Relaxed structures: Sn2GeSeTe2

In Sn2GeSeTe2, one Te atom in 8 (6-fold site) was replaced by S, As or Bi. All runs used one cell of 24 atoms, in which the atoms and the lattice relaxed.

Sn2GeSeTe2 (P3m1), relaxed in LDA (CP2K):
{"group": "P3m1", "cell": {"a": 4.231, "c": 10.677}, "sites": [["Ge", "1a", 0, 0, 0.5027], ["Se", "1b", "1/3", "2/3", 0.6666], ["Sn", "1b", "1/3", "2/3", 0.1616], ["Sn", "1c", "2/3", "1/3", 0.8006], ["Te", "1a", 0, 0, 0.0026], ["Te", "1c", "2/3", "1/3", 0.3659]]}

S substituting for Te (6-fold site) in Sn2GeSeTe2 (P3m1), 1 in 8, relaxed in r2SCAN (VASP):
{"group": "P3m1", "cell": {"a": 8.518, "c": 11.2}, "sites": [["Ge", "1a", 0, 0, 0.4963], ["Ge", "3d", 0.0074, 0.5037, 0.4938], ["S", "1a", 0, 0, 0.0311], ["Se", "1c", "2/3", "1/3", 0.6834], ["Se", "3d", 0.1674, 0.3347, 0.6703], ["Sn", "1b", "1/3", "2/3", 0.7966], ["Sn", "1c", "2/3", "1/3", 0.1557], ["Sn", "3d", 0.1564, 0.3128, 0.1523], ["Sn", "3d", 0.3315, 0.1657, 0.8022], ["Te", "1b", "1/3", "2/3", 0.3615], ["Te", "3d", 0.0007, 0.5003, 0.0059], ["Te", "3d", 0.3332, 0.1666, 0.3674]]}

S substituting for Te (6-fold site) in Sn2GeSeTe2 (P3m1), 1 in 8, relaxed in PBEsol (GPAW):
{"group": "P3m1", "cell": {"a": 8.442, "c": 10.612}, "sites": [["Ge", "1a", 0, 0, 0.5047], ["Ge", "3d", 0.0109, 0.5054, 0.5026], ["S", "1a", 0, 0, 0.0152], ["Se", "1c", "2/3", "1/3", 0.6755], ["Se", "3d", 0.1679, 0.3358, 0.6616], ["Sn", "1b", "1/3", "2/3", 0.8024], ["Sn", "1c", "2/3", "1/3", 0.1651], ["Sn", "3d", 0.1545, 0.309, 0.1571], ["Sn", "3d", 0.3304, 0.1652, 0.8082], ["Te", "1b", "1/3", "2/3", 0.3538], ["Te", "3d", 0.0004, 0.5002, 0.0004], ["Te", "3d", 0.3331, 0.1666, 0.3645]]}

S substituting for Te (6-fold site) in Sn2GeSeTe2 (P3m1), 1 in 8, relaxed in LDA (CP2K):
{"group": "P3m1", "cell": {"a": 8.398, "c": 10.633}, "sites": [["Ge", "1a", 0, 0, 0.5028], ["Ge", "3d", 0.0088, 0.5044, 0.5012], ["S", "1a", 0, 0, 0.017], ["Se", "1c", "2/3", "1/3", 0.6772], ["Se", "3d", 0.1673, 0.3346, 0.6649], ["Sn", "1b", "1/3", "2/3", 0.8001], ["Sn", "1c", "2/3", "1/3", 0.1616], ["Sn", "3d", 0.155, 0.3101, 0.1549], ["Sn", "3d", 0.3301, 0.1651, 0.8067], ["Te", "1b", "1/3", "2/3", 0.3559], ["Te", "3d", 0.0008, 0.5004, 0.0023], ["Te", "3d", 0.3335, 0.1668, 0.3652]]}

As substituting for Te (6-fold site) in Sn2GeSeTe2 (P3m1), 1 in 8, relaxed in r2SCAN (VASP):
{"group": "P3m1", "cell": {"a": 8.455, "c": 11.217}, "sites": [["As", "1a", 0, 0, 0.0068], ["Ge", "1a", 0, 0, 0.4965], ["Ge", "3d", 0.0058, 0.5029, 0.4972], ["Se", "1c", "2/3", "1/3", 0.6843], ["Se", "3d", 0.167, 0.334, 0.6724], ["Sn", "1b", "1/3", "2/3", 0.7981], ["Sn", "1c", "2/3", "1/3", 0.1575], ["Sn", "3d", 0.1536, 0.3072, 0.1472], ["Sn", "3d", 0.3278, 0.1639, 0.8065], ["Te", "1b", "1/3", "2/3", 0.3655], ["Te", "3d", 0.0001, 0.5, 0.0063], ["Te", "3d", 0.333, 0.1665, 0.3675]]}

As substituting for Te (6-fold site) in Sn2GeSeTe2 (P3m1), 1 in 8, relaxed in PBEsol (GPAW):
{"group": "P3m1", "cell": {"a": 8.391, "c": 10.68}, "sites": [["As", "1a", 0, 0, 0.9975], ["Ge", "1a", 0, 0, 0.5066], ["Ge", "3d", 0.0072, 0.5036, 0.5045], ["Se", "1c", "2/3", "1/3", 0.6735], ["Se", "3d", 0.167, 0.334, 0.6635], ["Sn", "1b", "1/3", "2/3", 0.8035], ["Sn", "1c", "2/3", "1/3", 0.1676], ["Sn", "3d", 0.1532, 0.3064, 0.1535], ["Sn", "3d", 0.3268, 0.1634, 0.81], ["Te", "1b", "1/3", "2/3", 0.358], ["Te", "3d", 0.0002, 0.5001, 0.0014], ["Te", "3d", 0.3331, 0.1665, 0.365]]}

As substituting for Te (6-fold site) in Sn2GeSeTe2 (P3m1), 1 in 8, relaxed in LDA (CP2K):
{"group": "P3m1", "cell": {"a": 8.346, "c": 10.706}, "sites": [["As", "1a", 0, 0, 0.0001], ["Ge", "1a", 0, 0, 0.5043], ["Ge", "3d", 0.0066, 0.5033, 0.5031], ["Se", "1c", "2/3", "1/3", 0.6762], ["Se", "3d", 0.1669, 0.3337, 0.6665], ["Sn", "1b", "1/3", "2/3", 0.8013], ["Sn", "1c", "2/3", "1/3", 0.1635], ["Sn", "3d", 0.1531, 0.3061, 0.1509], ["Sn", "3d", 0.3272, 0.1636, 0.8087], ["Te", "1b", "1/3", "2/3", 0.3598], ["Te", "3d", 0.0004, 0.5002, 0.0032], ["Te", "3d", 0.3334, 0.1667, 0.3659]]}

Bi substituting for Te (6-fold site) in Sn2GeSeTe2 (P3m1), 1 in 8, relaxed in r2SCAN (VASP):
{"group": "P3m1", "cell": {"a": 8.526, "c": 11.282}, "sites": [["Bi", "1a", 0, 0, 0.9996], ["Ge", "1a", 0, 0, 0.4957], ["Ge", "3d", 0.0007, 0.5003, 0.4972], ["Se", "1c", "2/3", "1/3", 0.6714], ["Se", "3d", 0.1668, 0.3336, 0.6733], ["Sn", "1b", "1/3", "2/3", 0.7986], ["Sn", "1c", "2/3", "1/3", 0.1577], ["Sn", "3d", 0.1636, 0.3272, 0.1545], ["Sn", "3d", 0.3317, 0.1658, 0.7991], ["Te", "1b", "1/3", "2/3", 0.3685], ["Te", "3d", 0.001, 0.5005, 0.0093], ["Te", "3d", 0.3341, 0.167, 0.3694]]}

Bi substituting for Te (6-fold site) in Sn2GeSeTe2 (P3m1), 1 in 8, relaxed in PBEsol (GPAW):
{"group": "P3m1", "cell": {"a": 8.454, "c": 10.734}, "sites": [["Bi", "1a", 0, 0, 0.9959], ["Ge", "1a", 0, 0, 0.5043], ["Ge", "3d", 0.0016, 0.5008, 0.5058], ["Se", "1c", "2/3", "1/3", 0.6617], ["Se", "3d", 0.1674, 0.3347, 0.6635], ["Sn", "1b", "1/3", "2/3", 0.8032], ["Sn", "1c", "2/3", "1/3", 0.165], ["Sn", "3d", 0.1641, 0.3282, 0.1624], ["Sn", "3d", 0.3328, 0.1664, 0.8031], ["Te", "1b", "1/3", "2/3", 0.3648], ["Te", "3d", 0.0002, 0.5001, 0.0015], ["Te", "3d", 0.3337, 0.1668, 0.3653]]}

Bi substituting for Te (6-fold site) in Sn2GeSeTe2 (P3m1), 1 in 8, relaxed in LDA (CP2K):
{"group": "P3m1", "cell": {"a": 8.407, "c": 10.78}, "sites": [["Bi", "1a", 0, 0, 0.9983], ["Ge", "1a", 0, 0, 0.5021], ["Ge", "3d", 0.0012, 0.5006, 0.5037], ["Se", "1c", "2/3", "1/3", 0.6654], ["Se", "3d", 0.1671, 0.3341, 0.6668], ["Sn", "1b", "1/3", "2/3", 0.8007], ["Sn", "1c", "2/3", "1/3", 0.1616], ["Sn", "3d", 0.1637, 0.3275, 0.1588], ["Sn", "3d", 0.3321, 0.166, 0.8015], ["Te", "1b", "1/3", "2/3", 0.366], ["Te", "3d", 0.0007, 0.5004, 0.0043], ["Te", "3d", 0.334, 0.167, 0.3668]]}
